Relaxed structures: InGaAsSb

One point defect at a time was put into InGaAsSb: Ga-on-In antisite; Sb vacancy. The perfect cell has 28 atoms. Its lattice was held, and the atoms relaxed.

A neutral Ga-on-In antisite in InGaAsSb (R3m), 28-atom cell, relaxed in PBE (GPAW):
{"group": "R3", "cell": {"a": 11.587, "c": 21.45}, "sites": [["As", "3a", 0, 0, 0.9785], ["As", "9b", 0.0495, 0.8121, 0.644], ["As", "9b", 0.1514, 0.4399, 0.9799], ["Ga", "3a", 0, 0, 0.3523], ["Ga", "3a", 0, 0, 0.8621], ["Ga", "9b", 0.0476, 0.8113, 0.527], ["Ga", "9b", 0.1446, 0.4315, 0.8628], ["In", "9b", 0.0492, 0.8081, 0.0188], ["In", "9b", 0.1428, 0.4257, 0.3534], ["Sb", "3a", 0, 0, 0.4803], ["Sb", "9b", 0.0471, 0.8088, 0.1525], ["Sb", "9b", 0.1412, 0.4285, 0.4872]]}

A neutral Sb vacancy in InGaAsSb (R3m), 28-atom cell, spin-polarized, relaxed in PBE (GPAW):
{"group": "R3", "cell": {"a": 11.587, "c": 21.45}, "sites": [["As", "3a", 0, 0, 0.9752], ["As", "9b", 0.0445, 0.8104, 0.642], ["As", "9b", 0.1577, 0.4458, 0.9818], ["Ga", "3a", 0, 0, 0.8593], ["Ga", "9b", 0.0492, 0.7983, 0.5265], ["Ga", "9b", 0.1452, 0.4312, 0.8653], ["In", "3a", 0, 0, 0.3944], ["In", "9b", 0.0526, 0.8111, 0.0143], ["In", "9b", 0.1344, 0.4227, 0.3489], ["Sb", "9b", 0.0476, 0.8133, 0.1493], ["Sb", "9b", 0.1377, 0.428, 0.4836]]}
